Crystal record: Ag2AlGaSe4 (Aem2)

This crystal was built from AgAlTe2 (I-42d) by replacing 50% of the Al by Ga in an ordered pattern, then replacing Te by Se, then rearranging the Al and Ag atoms into a pattern of space group Aem2.

Structure relaxed by PBE in a DFT program. Also run on that structure: r2SCAN. Relaxed separately: the machine-learned potential SevenNet-l3i5.

Computing times, on virtual CPUs of a shared Intel Xeon (Granite Rapids) server
Method | k-points | One run
PBE | 5×5×4 | 4.4 min on 2 CPUs
r2SCAN | 5×5×4 | 3.6 min on 2 CPUs
SevenNet-l3i5 | n/a | under 1 s on 1 CPU
One run is the wall time to compute the 16-atom cell from scratch, at fixed geometry with those k-points, plus any analysis of its bands, orbitals and charges, which differs between methods.

The density of states is a broadened average over interpolated bands, and can be 20% or more from the value at the Fermi level itself. The orbitals' densities at the program's own Fermi level add up to more than the PBE density of states. Two such values in three are over 10% too low, and some by half.

The crystal is orthorhombic (Aem2). Its primitive cell in fractional coordinates:
a, b, c = 7.161, 7.161, 8.479 Å; α, β, γ = 90°, 90°, 71.57°
Ga 0.5008 0.5008 0.0034
Ga 0.0008 0.0008 0.4966
Al 0.4873 0.9873 0.25
Al 0.9873 0.4873 0.25
Ag 0.0077 0.5077 0.75
Ag 0.9999 0.9999 0.0005
Ag 0.4999 0.4999 0.4995
Ag 0.5077 0.0077 0.75
Se 0.3637 0.8897 0.4875
Se 0.8637 0.3897 0.0125
Se 0.8607 0.8607 0.2604
Se 0.3903 0.3903 0.7693
Se 0.3607 0.3607 0.2396
Se 0.8903 0.8903 0.7307
Se 0.3897 0.8637 0.0125
Se 0.8897 0.3637 0.4875

Band gap (eV): PBE gives 0.00, r2SCAN gives 0.21
Formation energy (eV/atom): PBE gives −0.489, SevenNet-l3i5 gives −0.493
Volume per atom (Å³): PBE gives 25.78, SevenNet-l3i5 gives 25.90
Bulk modulus (GPa): SevenNet-l3i5 gives 48
Density of states within 0.4 eV of E_F (states/eV per atom): PBE gives 0.03

It has no band gap in PBE.

At 0 K, SevenNet-l3i5 finds no imaginary vibration at the zone centre. In PBE another ordering, of space group I-4, lies 47 meV/atom lower.